Computed properties of Na2Ba2H3F3 (P-4m2)

Na2Ba2H3F3 was derived from Li2Ba2H3F3 (P-4m2; itself made from LiBaF3 by substitution) by replacing Li by Na.

Structure relaxed by PBEsol in the program VASP. Relaxed separately: the machine-learned potential PET-MAD-S 1.6.

Computing times, on virtual CPUs of a shared server
Method | k-points | One run
PBEsol (VASP) | 6×6×3 | 2.5 min on 1 CPU
PET-MAD-S 1.6 | n/a | under 1 s on 1 CPU
One run is the wall time to compute the 10-atom cell from scratch, at fixed geometry with those k-points, plus any analysis of its bands, orbitals and charges, which differs between methods.

A machine-learned potential finds that this structure, once disturbed, distorts and gains at least 56 meV per atom. In PBEsol, the valence edge lies off the points of symmetry and was only roughly located, which at times puts the hole mass 10% or more off.

data_Na2Ba2H3F3
_symmetry_space_group_name_H-M 'P-4m2'
_symmetry_Int_Tables_number 115
_cell_length_a 4.187
_cell_length_b 4.187
_cell_length_c 8.444
_cell_angle_alpha 90
_cell_angle_beta 90
_cell_angle_gamma 90
loop_
_atom_site_label
_atom_site_fract_x
_atom_site_fract_y
_atom_site_fract_z
H1 0.5 0 0.2779
H2 0.5 0.5 0.5
Na1 0.5 0.5 0.254
F1 0.5 0.5 0
F2 0 0.5 0.2263
Ba1 0 0 0
Ba2 0 0 0.5

Na has 3 F at 2.11 to 2.14 and 3 H at 2.08 to 2.10 Å.

Band gap (eV): PBEsol gives 3.30
Formation energy (eV/atom): PBEsol gives −1.828, PET-MAD-S 1.6 gives −2.043
Volume per atom (Å³): PBEsol gives 14.81, PET-MAD-S 1.6 gives 14.95
Bulk modulus (GPa): PET-MAD-S 1.6 gives 43
Harmonic-mean hole mass (m_e): PBEsol gives 2.03

In PBEsol the gap is indirect; the valence edge is mainly H s; the conduction edge is mainly Ba d.

At 0 K, PET-MAD-S 1.6 finds it unstable, with imaginary vibration in a supercell of 40 atoms (down to 136i cm⁻¹).